Relaxed structures: ScAl3N4

Hydrostatic pressure was applied to ScAl3N4. The atoms and the lattice relaxed at each pressure.

ScAl3N4 (Pm-3m), relaxed in PBE (our DFT code):
{"group": "Pm-3m", "cell": {"a": 4.216}, "sites": [["Al", "3d", 0, 0, 0.5], ["N", "1a", 0, 0, 0], ["N", "3c", 0, 0.5, 0.5], ["Sc", "1b", 0.5, 0.5, 0.5]]}

ScAl3N4 (Pm-3m), relaxed in PW91 (VASP):
{"group": "Pm-3m", "cell": {"a": 4.217}, "sites": [["Al", "3d", 0, 0, 0.5], ["N", "1a", 0, 0, 0], ["N", "3c", 0, 0.5, 0.5], ["Sc", "1b", 0.5, 0.5, 0.5]]}

ScAl3N4 (Pm-3m), at 4 GPa, relaxed in PBE (our DFT code):
{"group": "Pm-3m", "cell": {"a": 4.192}, "sites": [["Al", "3d", 0, 0, 0.5], ["N", "1a", 0, 0, 0], ["N", "3c", 0, 0.5, 0.5], ["Sc", "1b", 0.5, 0.5, 0.5]]}

ScAl3N4 (Pm-3m), at 4 GPa, relaxed in PW91 (VASP):
{"group": "Pm-3m", "cell": {"a": 4.194}, "sites": [["Al", "3d", 0, 0, 0.5], ["N", "1a", 0, 0, 0], ["N", "3c", 0, 0.5, 0.5], ["Sc", "1b", 0.5, 0.5, 0.5]]}

ScAl3N4 (Pm-3m), at 4 GPa, relaxed in r2SCAN (our DFT code):
{"group": "Pm-3m", "cell": {"a": 4.168}, "sites": [["Al", "3d", 0, 0, 0.5], ["N", "1a", 0, 0, 0], ["N", "3c", 0, 0.5, 0.5], ["Sc", "1b", 0.5, 0.5, 0.5]]}

ScAl3N4 (Pm-3m), at 8 GPa, relaxed in PBE (our DFT code):
{"group": "Pm-3m", "cell": {"a": 4.17}, "sites": [["Al", "3d", 0, 0, 0.5], ["N", "1a", 0, 0, 0], ["N", "3c", 0, 0.5, 0.5], ["Sc", "1b", 0.5, 0.5, 0.5]]}

ScAl3N4 (Pm-3m), at 8 GPa, relaxed in PW91 (VASP):
{"group": "Pm-3m", "cell": {"a": 4.172}, "sites": [["Al", "3d", 0, 0, 0.5], ["N", "1a", 0, 0, 0], ["N", "3c", 0, 0.5, 0.5], ["Sc", "1b", 0.5, 0.5, 0.5]]}

ScAl3N4 (Pm-3m), at 8 GPa, relaxed in r2SCAN (our DFT code):
{"group": "Pm-3m", "cell": {"a": 4.147}, "sites": [["Al", "3d", 0, 0, 0.5], ["N", "1a", 0, 0, 0], ["N", "3c", 0, 0.5, 0.5], ["Sc", "1b", 0.5, 0.5, 0.5]]}

ScAl3N4 (Pm-3m), at 12 GPa, relaxed in PBE (our DFT code):
{"group": "Pm-3m", "cell": {"a": 4.149}, "sites": [["Al", "3d", 0, 0, 0.5], ["N", "1a", 0, 0, 0], ["N", "3c", 0, 0.5, 0.5], ["Sc", "1b", 0.5, 0.5, 0.5]]}

ScAl3N4 (Pm-3m), at 12 GPa, relaxed in PW91 (VASP):
{"group": "Pm-3m", "cell": {"a": 4.151}, "sites": [["Al", "3d", 0, 0, 0.5], ["N", "1a", 0, 0, 0], ["N", "3c", 0, 0.5, 0.5], ["Sc", "1b", 0.5, 0.5, 0.5]]}

ScAl3N4 (Pm-3m), at 12 GPa, relaxed in r2SCAN (our DFT code):
{"group": "Pm-3m", "cell": {"a": 4.128}, "sites": [["Al", "3d", 0, 0, 0.5], ["N", "1a", 0, 0, 0], ["N", "3c", 0, 0.5, 0.5], ["Sc", "1b", 0.5, 0.5, 0.5]]}
